Relaxed structures: RhCoPd2As2

In RhCoPd2As2, every Rh atom was replaced by Cu, Ag or Au. Each began in the structure of RhCoPd2As2, and the atoms and the lattice relaxed within its symmetry.

RhCoPd2As2 (P-4m2), relaxed in r2SCAN+rVV10:
{"group": "P-4m2", "cell": {"a": 3.761, "c": 6.138}, "sites": [["As", "2g", 0, 0.5, 0.7616], ["Co", "1a", 0, 0, 0], ["Pd", "2g", 0, 0.5, 0.3681], ["Rh", "1b", 0.5, 0.5, 0]]}

RhCoPd2As2 (P-4m2), relaxed in HSE06:
{"group": "P-4m2", "cell": {"a": 3.752, "c": 6.138}, "sites": [["As", "2g", 0, 0.5, 0.7646], ["Co", "1a", 0, 0, 0], ["Pd", "2g", 0, 0.5, 0.3715], ["Rh", "1b", 0.5, 0.5, 0]]}

RhCoPd2As2 (P-4m2), relaxed in HISS:
{"group": "P-4m2", "cell": {"a": 3.741, "c": 6.103}, "sites": [["As", "2g", 0, 0.5, 0.7667], ["Co", "1a", 0, 0, 0], ["Pd", "2g", 0, 0.5, 0.3728], ["Rh", "1b", 0.5, 0.5, 0]]}

CuCoPd2As2 (P-4m2), spin-polarized, unstable to distortion according to a learned potential, relaxed in PBEsol:
{"group": "P-4m2", "cell": {"a": 3.723, "c": 6.046}, "sites": [["As", "2g", 0, 0.5, 0.75], ["Co", "1a", 0, 0, 0], ["Cu", "1b", 0.5, 0.5, 0], ["Pd", "2g", 0, 0.5, 0.343]]}

CuCoPd2As2 (P-4m2), spin-polarized, unstable to distortion according to a learned potential, relaxed in r2SCAN+rVV10:
{"group": "P-4m2", "cell": {"a": 3.731, "c": 6.121}, "sites": [["As", "2g", 0, 0.5, 0.7508], ["Co", "1a", 0, 0, 0], ["Cu", "1b", 0.5, 0.5, 0], ["Pd", "2g", 0, 0.5, 0.3469]]}

CuCoPd2As2 (P-4m2), spin-polarized, unstable to distortion according to a learned potential, relaxed in HSE06:
{"group": "P-4m2", "cell": {"a": 3.751, "c": 6.315}, "sites": [["As", "2g", 0, 0.5, 0.7341], ["Co", "1a", 0, 0, 0], ["Cu", "1b", 0.5, 0.5, 0], ["Pd", "2g", 0, 0.5, 0.3349]]}

AgCoPd2As2 (P-4m2), spin-polarized, unstable to distortion according to a learned potential, relaxed in PBEsol:
{"group": "P-4m2", "cell": {"a": 3.792, "c": 6.316}, "sites": [["Ag", "1b", 0.5, 0.5, 0], ["As", "2g", 0, 0.5, 0.7321], ["Co", "1a", 0, 0, 0], ["Pd", "2g", 0, 0.5, 0.3446]]}

AgCoPd2As2 (P-4m2), spin-polarized, unstable to distortion according to a learned potential, relaxed in r2SCAN+rVV10:
{"group": "P-4m2", "cell": {"a": 3.816, "c": 6.379}, "sites": [["Ag", "1b", 0.5, 0.5, 0], ["As", "2g", 0, 0.5, 0.7295], ["Co", "1a", 0, 0, 0], ["Pd", "2g", 0, 0.5, 0.3426]]}

AgCoPd2As2 (P-4m2), spin-polarized, unstable to distortion according to a learned potential, relaxed in HSE06 (doubtful):
{"group": "P-4m2", "cell": {"a": 3.867, "c": 6.513}, "sites": [["Ag", "1b", 0.5, 0.5, 0], ["As", "2g", 0, 0.5, 0.7083], ["Co", "1a", 0, 0, 0], ["Pd", "2g", 0, 0.5, 0.3222]]}

AgCoPd2As2 (P-4m2), spin-polarized, unstable to distortion according to a learned potential, relaxed in HISS (doubtful):
{"group": "P-4m2", "cell": {"a": 3.864, "c": 6.539}, "sites": [["Ag", "1b", 0.5, 0.5, 0], ["As", "2g", 0, 0.5, 0.7053], ["Co", "1a", 0, 0, 0], ["Pd", "2g", 0, 0.5, 0.3192]]}

AuCoPd2As2 (P-4m2), spin-polarized, unstable to distortion according to a learned potential, relaxed in PBEsol:
{"group": "P-4m2", "cell": {"a": 3.814, "c": 6.346}, "sites": [["As", "2g", 0, 0.5, 0.7302], ["Au", "1b", 0.5, 0.5, 0], ["Co", "1a", 0, 0, 0], ["Pd", "2g", 0, 0.5, 0.3454]]}

AuCoPd2As2 (P-4m2), spin-polarized, unstable to distortion according to a learned potential, relaxed in r2SCAN+rVV10:
{"group": "P-4m2", "cell": {"a": 3.846, "c": 6.364}, "sites": [["As", "2g", 0, 0.5, 0.7305], ["Au", "1b", 0.5, 0.5, 0], ["Co", "1a", 0, 0, 0], ["Pd", "2g", 0, 0.5, 0.3453]]}

AuCoPd2As2 (P-4m2), spin-polarized, unstable to distortion according to a learned potential, relaxed in HSE06 (doubtful):
{"group": "P-4m2", "cell": {"a": 3.859, "c": 6.566}, "sites": [["As", "2g", 0, 0.5, 0.705], ["Au", "1b", 0.5, 0.5, 0], ["Co", "1a", 0, 0, 0], ["Pd", "2g", 0, 0.5, 0.3223]]}

AuCoPd2As2 (P-4m2), spin-polarized, unstable to distortion according to a learned potential, relaxed in HISS (doubtful):
{"group": "P-4m2", "cell": {"a": 3.883, "c": 6.525}, "sites": [["As", "2g", 0, 0.5, 0.7041], ["Au", "1b", 0.5, 0.5, 0], ["Co", "1a", 0, 0, 0], ["Pd", "2g", 0, 0.5, 0.3176]]}

AgCoPd2As2 (P-4m2), held on the lattice of RhCoPd2As2, spin-polarized, relaxed in r2SCAN:
{"group": "P-4m2", "cell": {"a": 3.779, "c": 6.154}, "sites": [["Ag", "1b", 0.5, 0.5, 0], ["As", "2g", 0, 0.5, 0.7292], ["Co", "1a", 0, 0, 0], ["Pd", "2g", 0, 0.5, 0.3383]]}

AgCoPd2As2 (P-4m2), held on the lattice of RhCoPd2As2, spin-polarized, relaxed in PBEsol:
{"group": "P-4m2", "cell": {"a": 3.746, "c": 6.123}, "sites": [["Ag", "1b", 0.5, 0.5, 0], ["As", "2g", 0, 0.5, 0.7322], ["Co", "1a", 0, 0, 0], ["Pd", "2g", 0, 0.5, 0.3421]]}

AgCoPd2As2 (P-4m2), held on the lattice of RhCoPd2As2, spin-polarized, relaxed in r2SCAN+rVV10:
{"group": "P-4m2", "cell": {"a": 3.761, "c": 6.139}, "sites": [["Ag", "1b", 0.5, 0.5, 0], ["As", "2g", 0, 0.5, 0.7288], ["Co", "1a", 0, 0, 0], ["Pd", "2g", 0, 0.5, 0.3381]]}

AgCoPd2As2 (P-4m2), held on the lattice of RhCoPd2As2, spin-polarized, relaxed in HSE06:
{"group": "P-4m2", "cell": {"a": 3.752, "c": 6.137}, "sites": [["Ag", "1b", 0.5, 0.5, 0], ["As", "2g", 0, 0.5, 0.724], ["Co", "1a", 0, 0, 0], ["Pd", "2g", 0, 0.5, 0.3368]]}
